Relaxed structures: In4NP3

The outermost plane of P on both faces of a (11-20) film of In4NP3 was replaced by As or Sb. The film has 40 atoms in its cell. They relaxed, at the in-plane lattice that an earlier step gave it.

A (11-20) film of In4NP3, about 10 Å thick, relaxed in PBEsol:
40
Lattice="13.138 0 0 0 6.9301 0 0 0 21.0021" pbc="T T F"
P 2.452 1.338 6.105
P 5.978 5.588 6.09
P 12.104 5.588 6.17
In 3.627 6.159 6.723
In 0.103 0.787 6.778
In 6.939 0.778 6.909
N 8.954 0.937 7.24
In 9.942 6.039 7.312
In 3.221 2.311 8.338
P 12.116 2.334 8.426
P 5.781 2.367 8.433
P 2.428 4.704 8.402
In 6.795 4.679 8.362
In 13.01 4.687 8.386
In 9.54 2.37 8.708
N 8.968 4.599 8.68
P 2.425 1.227 10.501
In 6.753 1.241 10.501
N 8.932 1.212 10.501
In 13.012 1.192 10.501
In 3.342 5.8 10.501
P 5.901 5.779 10.501
In 9.418 5.841 10.501
P 12.05 5.78 10.501
In 9.54 2.37 12.295
N 8.968 4.599 12.322
P 12.116 2.334 12.576
P 5.781 2.367 12.569
P 2.428 4.704 12.601
In 6.795 4.679 12.64
In 13.01 4.687 12.616
In 3.221 2.311 12.664
In 9.942 6.039 13.69
N 8.954 0.937 13.762
In 6.939 0.778 14.093
In 0.103 0.787 14.224
In 3.627 6.159 14.279
P 12.104 5.588 14.832
P 2.452 1.338 14.897
P 5.978 5.588 14.912

A (11-20) film of In4NP3, about 10 Å thick, with As for the outermost P, relaxed in PBEsol:
40
Lattice="13.138 0 0 0 6.9301 0 0 0 21.8219" pbc="T T F"
As 2.47 1.432 6.379
As 6.018 5.519 6.37
As 12.096 5.532 6.446
In 0.055 0.832 7.133
In 3.6 6.15 7.081
In 6.942 0.787 7.295
N 8.955 0.936 7.652
In 9.9 6.013 7.702
In 3.23 2.337 8.749
P 12.115 2.339 8.845
P 2.431 4.732 8.815
In 6.802 4.664 8.78
In 13.014 4.694 8.792
P 5.788 2.351 8.85
In 9.543 2.361 9.123
N 8.97 4.585 9.105
In 6.765 1.222 10.911
N 8.941 1.195 10.911
In 13.02 1.19 10.911
P 2.429 1.254 10.911
In 3.347 5.831 10.911
P 5.9 5.768 10.911
In 9.43 5.836 10.911
P 12.057 5.781 10.911
In 9.543 2.361 12.699
N 8.97 4.585 12.717
P 12.115 2.339 12.977
P 5.788 2.351 12.972
P 2.431 4.732 13.007
In 6.802 4.664 13.042
In 13.014 4.694 13.029
In 3.23 2.337 13.073
In 9.9 6.013 14.12
N 8.955 0.936 14.169
In 6.942 0.787 14.527
In 0.055 0.832 14.689
In 3.6 6.15 14.741
As 2.47 1.432 15.443
As 12.096 5.532 15.376
As 6.018 5.519 15.451

A (11-20) film of In4NP3, about 10 Å thick, with Sb for the outermost P, relaxed in PBEsol:
40
Lattice="13.138 0 0 0 6.9301 0 0 0 21.8219" pbc="T T F"
Sb 2.5 1.607 6.134
Sb 6.097 5.396 6.135
Sb 12.074 5.436 6.193
In 13.084 0.94 7.015
In 3.535 6.112 6.968
In 6.953 0.822 7.236
N 8.959 0.932 7.656
In 9.806 5.956 7.66
In 3.254 2.394 8.747
In 6.818 4.628 8.796
In 13.024 4.703 8.778
P 2.441 4.793 8.824
P 5.804 2.314 8.867
P 12.117 2.343 8.864
In 9.553 2.339 9.133
N 8.977 4.556 9.136
In 6.794 1.177 10.911
N 8.963 1.159 10.911
In 13.04 1.177 10.911
P 2.441 1.317 10.911
P 5.9 5.741 10.911
In 9.461 5.82 10.911
P 12.079 5.775 10.911
In 3.36 5.901 10.911
In 9.553 2.339 12.688
N 8.977 4.556 12.686
P 5.804 2.314 12.955
P 12.117 2.343 12.958
In 6.818 4.628 13.026
In 13.024 4.703 13.043
P 2.441 4.793 12.998
In 3.254 2.394 13.075
N 8.959 0.932 14.165
In 9.806 5.956 14.162
In 6.953 0.822 14.586
In 13.084 0.94 14.807
In 3.535 6.112 14.854
Sb 12.074 5.436 15.629
Sb 2.5 1.607 15.687
Sb 6.097 5.396 15.687
